Relaxed structures: Zr2TiO6

Hydrostatic pressure was applied to Zr2TiO6. The atoms and the lattice relaxed at each pressure.

Zr2TiO6 (P-3m1), at 3 GPa, relaxed in PBE (VASP):
{"group": "P-3m1", "cell": {"a": 3.565, "c": 8.568}, "sites": [["O", "2c", 0, 0, 0.2366], ["O", "2d", "1/3", "2/3", 0.412], ["O", "2d", "1/3", "2/3", 0.9289], ["Ti", "1a", 0, 0, 0], ["Zr", "2d", "1/3", "2/3", 0.676]]}

Zr2TiO6 (P-3m1), at 6 GPa, relaxed in PBE (VASP):
{"group": "P-3m1", "cell": {"a": 3.551, "c": 8.533}, "sites": [["O", "2c", 0, 0, 0.2367], ["O", "2d", "1/3", "2/3", 0.4123], ["O", "2d", "1/3", "2/3", 0.9291], ["Ti", "1a", 0, 0, 0], ["Zr", "2d", "1/3", "2/3", 0.6759]]}

Zr2TiO6 (P-3m1), at 12 GPa, relaxed in PBE (VASP):
{"group": "P-3m1", "cell": {"a": 3.525, "c": 8.469}, "sites": [["O", "2c", 0, 0, 0.237], ["O", "2d", "1/3", "2/3", 0.4126], ["O", "2d", "1/3", "2/3", 0.9296], ["Ti", "1a", 0, 0, 0], ["Zr", "2d", "1/3", "2/3", 0.6757]]}
